Relaxed structures: In2Ga2P3As

The amount of Si in In2Ga2P3As was varied, by putting it in place of one In atom (next to 1 As and 3 P) in cells of 32 and 16 atoms. In each cell the atoms and the lattice relaxed.

In2Ga2P3As (Cm), relaxed in r2SCAN (our DFT code):
{"group": "Cm", "cell": {"a": 15.073, "b": 4.042, "c": 6.998, "beta": 117.65}, "sites": [["As", "2a", 0.194, 0, 0.8615], ["Ga", "2a", 0.2509, 0, 0.5784], ["Ga", "2a", 0.2533, 0.5, 0.0926], ["In", "2a", 0.0013, 0.5, 0.1671], ["In", "2a", 0.4975, 0.5, 0.6651], ["P", "2a", 0.1945, 0.5, 0.3603], ["P", "2a", 0.4279, 0, 0.7617], ["P", "2a", 0.4306, 0.5, 0.2634]]}

In2Ga2P3As (Cm), relaxed in PBEsol (our DFT code):
{"group": "Cm", "cell": {"a": 15.012, "b": 4.028, "c": 6.974, "beta": 117.67}, "sites": [["As", "2a", 0.194, 0, 0.8616], ["Ga", "2a", 0.2506, 0, 0.5778], ["Ga", "2a", 0.2532, 0.5, 0.0927], ["In", "2a", 0.0015, 0.5, 0.1672], ["In", "2a", 0.4975, 0.5, 0.6651], ["P", "2a", 0.1944, 0.5, 0.3603], ["P", "2a", 0.4279, 0, 0.7618], ["P", "2a", 0.4309, 0.5, 0.2635]]}

In2Ga2P3As (Cm), relaxed in LDA (CP2K):
{"group": "Cm", "cell": {"a": 14.923, "b": 4.0, "c": 6.926, "beta": 117.64}, "sites": [["As", "2a", 0.1941, 0, 0.8617], ["Ga", "2a", 0.2505, 0, 0.5778], ["Ga", "2a", 0.2532, 0.5, 0.0928], ["In", "2a", 0.0016, 0.5, 0.1671], ["In", "2a", 0.4978, 0.5, 0.6654], ["P", "2a", 0.1944, 0.5, 0.3603], ["P", "2a", 0.4278, 0, 0.7615], ["P", "2a", 0.4307, 0.5, 0.2634]]}

Si substituting for In (next to 1 As and 3 P) in In2Ga2P3As (Cm), 12.5% Si, relaxed in r2SCAN (our DFT code):
32
Lattice="-3.274 -4.0181 6.1971 3.274 -4.0181 -6.1971 11.6734 -4.0181 6.1539" pbc="T T T"
In 2.204 -4.023 -4.117
P 5.743 -4.013 -2.248
P 9.388 -6.027 -1.858
P 1.935 -3.99 -1.619
In 0.585 -6.027 -1.023
Ga 4.053 -4.007 -0.562
As 11.545 -8.025 0.81
As 4.098 -6.027 0.841
As 4.301 -2.009 0.955
P 7.648 -8.184 1.486
P 0.28 -6.027 1.466
P 7.648 -3.87 1.486
P 0.321 -2.009 1.466
In 6.379 -6.027 2.065
In -1.07 -4.013 2.08
Ga 9.786 -8.071 2.585
Ga 2.339 -6.027 2.603
Ga 2.385 -2.009 2.632
P 9.974 -10.045 3.939
P 9.894 -6.027 3.896
P 2.469 -4.023 3.949
P 6.107 -6.027 4.542
P -1.339 -4.046 4.579
In 4.719 -8.029 5.13
In 12.168 -6.027 5.104
In 4.719 -4.026 5.13
Ga 8.202 -10.045 5.536
Ga 8.207 -6.027 5.596
Ga 0.779 -4.029 5.636
As 8.271 -8.047 7.007
Si 3.178 -6.027 8.277
Ga 6.512 -8.001 8.782

Si substituting for In (next to 1 As and 3 P) in In2Ga2P3As (Cm), 12.5% Si, relaxed in PBEsol (our DFT code):
32
Lattice="-3.2565 -4.0105 6.1683 3.2565 -4.0105 -6.1683 11.6254 -4.0105 6.1327" pbc="T T T"
In 2.194 -4.016 -4.095
P 5.715 -4.006 -2.241
P 9.342 -6.016 -1.836
P 1.92 -3.981 -1.607
In 0.581 -6.016 -1.016
Ga 4.035 -3.999 -0.557
As 11.497 -8.01 0.813
As 4.081 -6.016 0.837
As 4.278 -2.005 0.946
P 7.617 -8.166 1.483
P 0.277 -6.016 1.463
P 7.617 -3.865 1.483
P 0.317 -2.005 1.459
In 6.357 -6.016 2.055
In -1.063 -4.005 2.073
Ga 9.746 -8.057 2.584
Ga 2.333 -6.016 2.596
Ga 2.377 -2.005 2.62
P 9.936 -10.026 3.928
P 9.853 -6.016 3.878
P 2.459 -4.015 3.927
P 6.087 -6.016 4.526
P -1.337 -4.04 4.561
In 4.698 -8.007 5.105
In 12.111 -6.016 5.084
In 4.698 -4.024 5.105
Ga 8.171 -10.026 5.52
Ga 8.183 -6.016 5.579
Ga 0.779 -4.022 5.611
As 8.241 -8.032 6.982
Si 3.165 -6.016 8.24
Ga 6.49 -7.985 8.752

Si substituting for In (next to 1 As and 3 P) in In2Ga2P3As (Cm), 12.5% Si, relaxed in LDA (CP2K):
32
Lattice="-3.2361 -3.9816 6.1294 3.2361 -3.9816 -6.1294 11.5547 -3.9816 6.0952" pbc="T T T"
In 2.178 -3.987 -4.072
P 5.681 -3.977 -2.225
P 9.286 -5.972 -1.825
P 1.911 -3.952 -1.599
In 0.578 -5.972 -1.011
Ga 4.012 -3.968 -0.552
As 11.426 -7.952 0.81
As 4.054 -5.972 0.832
As 4.25 -1.991 0.942
P 0.317 -1.991 1.448
P 7.572 -8.107 1.474
P 0.278 -5.972 1.454
P 7.572 -3.838 1.474
In 6.315 -5.972 2.044
In -1.058 -3.976 2.058
Ga 9.686 -7.999 2.567
Ga 2.321 -5.972 2.581
Ga 2.364 -1.991 2.604
P 9.876 -9.954 3.905
P 9.791 -5.972 3.856
P 2.445 -3.986 3.904
P 6.047 -5.972 4.499
P -1.325 -4.011 4.531
In 4.669 -7.953 5.076
In 12.036 -5.972 5.051
In 4.669 -3.992 5.076
Ga 8.121 -9.954 5.485
Ga 8.13 -5.972 5.545
Ga 0.776 -3.995 5.577
As 8.19 -7.975 6.939
Si 3.147 -5.972 8.189
Ga 6.45 -7.928 8.697

Si substituting for In (next to 1 As and 3 P) in In2Ga2P3As (Cm), 25% Si, relaxed in r2SCAN (our DFT code):
16
Lattice="7.4062 -1.9567 -0.039 4.1526 1.9763 6.1256 -3.29 -4.0289 6.2081" pbc="T T T"
Si 6.401 -1.977 2.061
Ga 2.335 -1.98 2.619
P 2.435 0.002 3.925
P 6.061 -1.992 4.317
In 4.652 -3.981 5.114
In 4.671 -0.001 5.101
Ga 8.135 -1.972 5.519
Ga 0.759 -4.015 5.64
As 0.733 -1.993 7.015
As 8.389 0 7.058
P 4.259 -4.15 7.637
P 4.356 0.102 7.639
In 3.023 -2 8.248
Ga 6.375 -4.03 8.73
P 6.546 -2.019 10.045
P 2.798 -2.059 10.733

Si substituting for In (next to 1 As and 3 P) in In2Ga2P3As (Cm), 25% Si, relaxed in PBEsol (our DFT code):
16
Lattice="7.3743 -1.9504 -0.0432 4.1316 1.9715 6.1032 -3.2796 -4.0168 6.1889" pbc="T T T"
Si 6.374 -1.97 2.051
Ga 2.33 -1.974 2.611
P 2.418 0.006 3.907
P 6.024 -1.987 4.304
In 4.632 -3.978 5.089
In 4.642 0 5.081
Ga 8.096 -1.962 5.494
Ga 0.765 -4.005 5.627
As 0.721 -1.984 6.991
As 8.347 -0.001 7.03
P 4.233 -4.128 7.602
P 4.337 0.1 7.609
In 3.004 -1.988 8.221
Ga 6.34 -4.014 8.698
P 6.514 -2.012 10.006
P 2.786 -2.059 10.699

Si substituting for In (next to 1 As and 3 P) in In2Ga2P3As (Cm), 25% Si, relaxed in LDA (CP2K):
16
Lattice="7.3355 -1.9365 -0.034 4.1173 1.9577 6.0675 -3.2541 -3.9851 6.1421" pbc="T T T"
Si 6.34 -1.956 2.043
Ga 2.318 -1.958 2.595
P 2.415 0.005 3.885
P 6.004 -1.972 4.281
In 4.612 -3.946 5.06
In 4.625 0 5.053
Ga 8.061 -1.945 5.466
Ga 0.765 -3.974 5.587
As 0.727 -1.968 6.944
As 8.308 0 6.993
P 4.225 -4.097 7.558
P 4.324 0.101 7.566
In 2.994 -1.973 8.166
Ga 6.318 -3.983 8.647
P 6.494 -1.995 9.948
P 2.786 -2.039 10.629
